Relaxed structures: MgCdZn2O4

In MgCdZn2O4, one Cd atom in 5 was replaced by Cu, Ga or Ge. All runs used one cell of 40 atoms, in which the atoms and the lattice relaxed.

MgCdZn2O4 (I-4), relaxed in r2SCAN+D3(BJ):
{"group": "I-4", "cell": {"a": 4.675, "c": 9.262}, "sites": [["Cd", "2d", 0, 0.5, 0.75], ["Mg", "2a", 0, 0, 0], ["O", "8g", 0.2289, 0.2688, 0.1154], ["Zn", "2b", 0, 0, 0.5], ["Zn", "2c", 0, 0.5, 0.25]]}

Cu substituting for Cd in MgCdZn2O4 (I-4), 1 in 5, spin-polarized, relaxed in r2SCAN:
{"group": "I-4", "cell": {"a": 10.521, "c": 9.07}, "sites": [["Cd", "8g", 0.0973, 0.2962, 0.0019], ["Cu", "2b", 0, 0, 0.5], ["Mg", "2c", 0, 0.5, 0.25], ["Mg", "8g", 0.0988, 0.8024, 0.7395], ["O", "8g", 0.0383, 0.6516, 0.3679], ["O", "8g", 0.0464, 0.1352, 0.14], ["O", "8g", 0.0502, 0.1534, 0.6127], ["O", "8g", 0.0626, 0.6501, 0.8608], ["O", "8g", 0.2417, 0.7429, 0.1382], ["Zn", "2a", 0, 0, 0], ["Zn", "2d", 0, 0.5, 0.75], ["Zn", "8g", 0.0984, 0.8045, 0.2612], ["Zn", "8g", 0.1038, 0.3026, 0.4978]]}

Cu substituting for Cd in MgCdZn2O4 (I-4), 1 in 5, spin-polarized, relaxed in PBEsol:
{"group": "I-4", "cell": {"a": 10.513, "c": 9.055}, "sites": [["Cd", "8g", 0.0973, 0.2961, 0.0017], ["Cu", "2b", 0, 0, 0.5], ["Mg", "2c", 0, 0.5, 0.25], ["Mg", "8g", 0.0987, 0.8028, 0.739], ["O", "8g", 0.0386, 0.6519, 0.3687], ["O", "8g", 0.0459, 0.1357, 0.1395], ["O", "8g", 0.0512, 0.1531, 0.6122], ["O", "8g", 0.0622, 0.65, 0.8609], ["O", "8g", 0.2412, 0.7432, 0.1378], ["Zn", "2a", 0, 0, 0], ["Zn", "2d", 0, 0.5, 0.75], ["Zn", "8g", 0.0983, 0.8042, 0.2614], ["Zn", "8g", 0.104, 0.3028, 0.4982]]}

Cu substituting for Cd in MgCdZn2O4 (I-4), 1 in 5, spin-polarized, relaxed in r2SCAN+D3(BJ):
{"group": "I-4", "cell": {"a": 10.497, "c": 9.011}, "sites": [["Cd", "8g", 0.0972, 0.2959, 0.0022], ["Cu", "2b", 0, 0, 0.5], ["Mg", "2c", 0, 0.5, 0.25], ["Mg", "8g", 0.0987, 0.8024, 0.7388], ["O", "8g", 0.0383, 0.6515, 0.3679], ["O", "8g", 0.0464, 0.1349, 0.1406], ["O", "8g", 0.0502, 0.1536, 0.612], ["O", "8g", 0.0624, 0.6504, 0.8604], ["O", "8g", 0.2415, 0.7431, 0.1385], ["Zn", "2a", 0, 0, 0], ["Zn", "2d", 0, 0.5, 0.75], ["Zn", "8g", 0.0983, 0.8047, 0.2619], ["Zn", "8g", 0.1042, 0.3032, 0.4977]]}

Ga substituting for Cd in MgCdZn2O4 (I-4), 1 in 5, relaxed in r2SCAN:
{"group": "I-4", "cell": {"a": 10.408, "c": 9.336}, "sites": [["Cd", "8g", 0.0948, 0.2997, 0.9993], ["Ga", "2b", 0, 0, 0.5], ["Mg", "2c", 0, 0.5, 0.25], ["Mg", "8g", 0.1012, 0.8023, 0.7455], ["O", "8g", 0.0372, 0.653, 0.3678], ["O", "8g", 0.045, 0.1418, 0.6148], ["O", "8g", 0.0464, 0.1368, 0.1365], ["O", "8g", 0.0687, 0.6475, 0.8612], ["O", "8g", 0.2424, 0.2557, 0.3638], ["Zn", "2a", 0, 0, 0], ["Zn", "2d", 0, 0.5, 0.75], ["Zn", "8g", 0.0977, 0.8005, 0.2536], ["Zn", "8g", 0.1025, 0.2983, 0.498]]}

Ga substituting for Cd in MgCdZn2O4 (I-4), 1 in 5, relaxed in PBEsol:
{"group": "I-4", "cell": {"a": 10.402, "c": 9.326}, "sites": [["Cd", "8g", 0.0949, 0.2998, 0.9995], ["Ga", "2b", 0, 0, 0.5], ["Mg", "2c", 0, 0.5, 0.25], ["Mg", "8g", 0.1009, 0.802, 0.7459], ["O", "8g", 0.0376, 0.6535, 0.3681], ["O", "8g", 0.0458, 0.1421, 0.6152], ["O", "8g", 0.0461, 0.1372, 0.1359], ["O", "8g", 0.0681, 0.6469, 0.8621], ["O", "8g", 0.2429, 0.2558, 0.3641], ["Zn", "2a", 0, 0, 0], ["Zn", "2d", 0, 0.5, 0.75], ["Zn", "8g", 0.0978, 0.8005, 0.2534], ["Zn", "8g", 0.1026, 0.2983, 0.4978]]}

Ga substituting for Cd in MgCdZn2O4 (I-4), 1 in 5, relaxed in r2SCAN+D3(BJ):
{"group": "I-4", "cell": {"a": 10.371, "c": 9.304}, "sites": [["Cd", "8g", 0.0945, 0.2997, 0.9995], ["Ga", "2b", 0, 0, 0.5], ["Mg", "2c", 0, 0.5, 0.25], ["Mg", "8g", 0.101, 0.8023, 0.7454], ["O", "8g", 0.0371, 0.653, 0.3677], ["O", "8g", 0.045, 0.1419, 0.6149], ["O", "8g", 0.0464, 0.1367, 0.1367], ["O", "8g", 0.0688, 0.6475, 0.861], ["O", "8g", 0.2425, 0.2556, 0.3638], ["Zn", "2a", 0, 0, 0], ["Zn", "2d", 0, 0.5, 0.75], ["Zn", "8g", 0.098, 0.8007, 0.2537], ["Zn", "8g", 0.1026, 0.2983, 0.4981]]}

Ge substituting for Cd in MgCdZn2O4 (I-4), 1 in 5, relaxed in r2SCAN:
{"group": "I-4", "cell": {"a": 10.441, "c": 9.37}, "sites": [["Cd", "8g", 0.0952, 0.2999, 0.9975], ["Ge", "2b", 0, 0, 0.5], ["Mg", "2c", 0, 0.5, 0.25], ["Mg", "8g", 0.1034, 0.8021, 0.7476], ["O", "8g", 0.0374, 0.6523, 0.368], ["O", "8g", 0.0416, 0.1367, 0.6111], ["O", "8g", 0.0464, 0.1371, 0.1359], ["O", "8g", 0.0697, 0.6471, 0.8608], ["O", "8g", 0.2418, 0.2563, 0.363], ["Zn", "2a", 0, 0, 0], ["Zn", "2d", 0, 0.5, 0.75], ["Zn", "8g", 0.0958, 0.7977, 0.2515], ["Zn", "8g", 0.1029, 0.3007, 0.4963]]}

Ge substituting for Cd in MgCdZn2O4 (I-4), 1 in 5, relaxed in PBEsol:
{"group": "I-4", "cell": {"a": 10.432, "c": 9.359}, "sites": [["Cd", "8g", 0.0957, 0.3, 0.9979], ["Ge", "2b", 0, 0, 0.5], ["Mg", "2c", 0, 0.5, 0.25], ["Mg", "8g", 0.103, 0.8015, 0.7481], ["O", "8g", 0.0378, 0.6527, 0.3683], ["O", "8g", 0.0432, 0.1388, 0.6128], ["O", "8g", 0.0463, 0.1375, 0.135], ["O", "8g", 0.0686, 0.6464, 0.8622], ["O", "8g", 0.2425, 0.2564, 0.3632], ["Zn", "2a", 0, 0, 0], ["Zn", "2d", 0, 0.5, 0.75], ["Zn", "8g", 0.0958, 0.7982, 0.2517], ["Zn", "8g", 0.1029, 0.3001, 0.4961]]}

Ge substituting for Cd in MgCdZn2O4 (I-4), 1 in 5, relaxed in r2SCAN+D3(BJ):
{"group": "I-4", "cell": {"a": 10.404, "c": 9.337}, "sites": [["Cd", "8g", 0.095, 0.2998, 0.9976], ["Ge", "2b", 0, 0, 0.5], ["Mg", "2c", 0, 0.5, 0.25], ["Mg", "8g", 0.1031, 0.8021, 0.7474], ["O", "8g", 0.0374, 0.6523, 0.368], ["O", "8g", 0.0417, 0.1373, 0.6114], ["O", "8g", 0.0463, 0.1369, 0.1361], ["O", "8g", 0.0698, 0.6472, 0.8606], ["O", "8g", 0.2418, 0.2561, 0.3631], ["Zn", "2a", 0, 0, 0], ["Zn", "2d", 0, 0.5, 0.75], ["Zn", "8g", 0.0961, 0.7977, 0.2515], ["Zn", "8g", 0.103, 0.3006, 0.4965]]}
